Crystal record: Pb10ZnCdTe12 (C2/m)

Pb10ZnCdTe12 was built from Pb5ZnTe6 (C2/m; itself made from PbTe by substitution) by replacing 50% of the Zn by Cd in an ordered pattern.

How was it computed?
We optimised the atoms and lattice with plane-wave r2SCAN in VASP, keeping the symmetry. We then ran the hybrid HSE06 (VASP) on the result.

Computing times, on virtual CPUs of a shared Intel Xeon server
Method | k-points | One run
r2SCAN (VASP) | 3×2×2 | not given
r2SCAN (GPAW) | 3×2×2 | 43 min on 8 CPUs
rSCAN (VASP) | 3×2×2 | not given
HSE06 (VASP) | 2×1×1 | not given
One run is the wall time to compute the 24-atom cell from scratch, at fixed geometry with those k-points, plus any analysis of its bands, orbitals and charges, which differs between methods.

A machine-learned potential finds that this structure, once disturbed, distorts and gains at least 7 meV per atom. Spin-orbit coupling is left out of the properties listed below, though the crystal holds Pb and Te.

Where are the atoms?
{"space_group": "C2/m (No. 12)", "abc_angstrom": [15.131, 13.63, 7.903], "angles": [90, 99.53, 90], "sites": [["Cd", "2a", 0, 0, 0], ["Zn", "2d", 0, 0.5, 0.5], ["Te", "4i", 0.1208, 0, 0.3589], ["Te", "4i", 0.3743, 0, 0.1394], ["Te", "8j", 0.3793, 0.3387, 0.119], ["Te", "8j", 0.1136, 0.3495, 0.3868], ["Pb", "4i", 0.7465, 0, 0.2451], ["Pb", "8j", 0.2501, 0.1682, 0.2514], ["Pb", "4h", 0, 0.1664, 0.5], ["Pb", "4g", 0, 0.3338, 0]]}

What is known of its stability?
At 0 K, the machine-learned potential MACE-MPA-0 finds it unstable, with imaginary vibration at the zone centre (down to 56i cm⁻¹).

What does the calculation predict?
Property | Method and value
Band gap (eV) | r2SCAN gives 0.46, HSE06 gives 0.71
Formation energy (eV/atom) | r2SCAN gives −0.453
Volume per atom (Å³) | r2SCAN gives 33.49
Harmonic-mean electron mass (m_e) | r2SCAN gives 0.228

In r2SCAN the gap is indirect; the valence edge is mainly Te p and Pb s. PBEsol in the program VASP disagrees on the band gap, giving 0.12 eV. LDA in the program GPAW disagrees on the band gap, giving 0.19 eV. The tight-binding model GFN1-xTB has no result, as it failed a test of convergence.